Co3NiAl2 (Amm2)

The starting structure is that of Al (Fm-3m), with 1/2 of the Al replaced by Co and 1/6 of the Al replaced by Ni in one ordered arrangement.

Structure relaxed by PBEsol in the program VASP. Also run on that structure: PBE (GPAW). Relaxed separately: the machine-learned potential SevenNet-l3i5.

Computing times, on virtual CPUs of a shared server
Method | k-points | One run
PBEsol (VASP) | 9×13×13 | not given
PBE (GPAW) | 9×13×13 | 10 min on 8 CPUs
SevenNet-l3i5 | n/a | under 1 s on 1 CPU
One run is the wall time to compute the 6-atom cell from scratch, at fixed geometry with those k-points, plus any analysis of its bands, orbitals and charges, which differs between methods.

The density of states is a broadened average over interpolated bands, and can be 20% or more from the value at the Fermi level itself. Bulk Co3NiAl2 was computed with parallel spins. At its relaxed geometry under PBEsol, the lower of two antiparallel starts ends within 15 meV per magnetic atom, so the true order is left open.

data_Co3NiAl2
_symmetry_space_group_name_H-M 'Amm2'
_symmetry_Int_Tables_number 38
_cell_length_a 3.903
_cell_length_b 2.885
_cell_length_c 11.924
_cell_angle_alpha 90
_cell_angle_beta 90
_cell_angle_gamma 90
loop_
_atom_site_label
_atom_site_fract_x
_atom_site_fract_y
_atom_site_fract_z
Al1 0.5 0 0.5017
Al2 0 0 0.3321
Co1 0 0 0.0011
Co2 0 0 0.6669
Co3 0.5 0 0.1644
Ni1 0.5 0 0.8338

Property | Method and value
Formation energy (eV/atom) | PBEsol gives −0.335, SevenNet-l3i5 gives −0.367
Spin moment per atom (μB) | PBEsol gives 0.63, PBE gives 0.64
Volume per atom (Å³) | PBEsol gives 11.19, SevenNet-l3i5 gives 11.60
Density of states at E_F (states/eV per atom) | PBEsol gives 0.98, PBE gives 0.88

It has no band gap in PBEsol, and the states at the Fermi level are mainly Co d. The force field EAM has no result, as it relaxes the crystal to another structure.

At 0 K, SevenNet-l3i5 finds it unstable, with imaginary vibration at the zone centre (down to 25i cm⁻¹).